Computed properties of Nb3WC2 (Cm)

The starting structure is that of Nb2C (P-3m1), with 1/4 of the Nb replaced by W in one ordered arrangement.

Method
Structure relaxed by r2SCAN in the program VASP. Relaxed separately: the machine-learned potential PET-OMat-S.

Computing times, on virtual CPUs of a shared server
Method | k-points | One run
r2SCAN (VASP) | 12×8×12 | not given
r2SCAN (GPAW) | 12×8×12 | 8.6 min on 8 CPUs
SCAN (VASP) | 12×8×12 | not given
PET-OMat-S | n/a | under 1 s on 1 CPU
One run is the wall time to compute the 6-atom cell from scratch, at fixed geometry with those k-points, plus any analysis of its bands, orbitals and charges, which differs between methods.

The density of states is a broadened average over interpolated bands, and can be 20% or more from the value at the Fermi level itself. The formation energy's elemental references include diamond-cubic C. The k-mesh alone can make changes of about 3% in the density of states, so its trend here is hardly resolved.

Structure
The crystal is monoclinic, Cm (No. 8), with a = 11.135 Å, b = 3.111 Å, c = 5.394 Å, β = 118.9°. Its sites are C 2a (0.0010, 0, 0.999), 2a (0.5025, 0, 0.505); Nb 2a (0.3745, 0, 0.709), 2a (0.6266, 0, 0.293), 2a (0.8730, 0, 0.206); W 2a (0.1225, 0, 0.789).

Stability
At 0 K, PET-OMat-S finds no imaginary vibration in a supercell of 24 atoms.

Properties
Formation energy (eV/atom): r2SCAN gives −0.502, PET-OMat-S gives −0.409
Volume per atom (Å³): r2SCAN gives 13.63, PET-OMat-S gives 13.85
Bulk modulus (GPa): PET-OMat-S gives 230
Density of states at E_F (states/eV per atom): r2SCAN gives 0.39

It has no band gap in r2SCAN, and the states at the Fermi level are mainly Nb d and W d.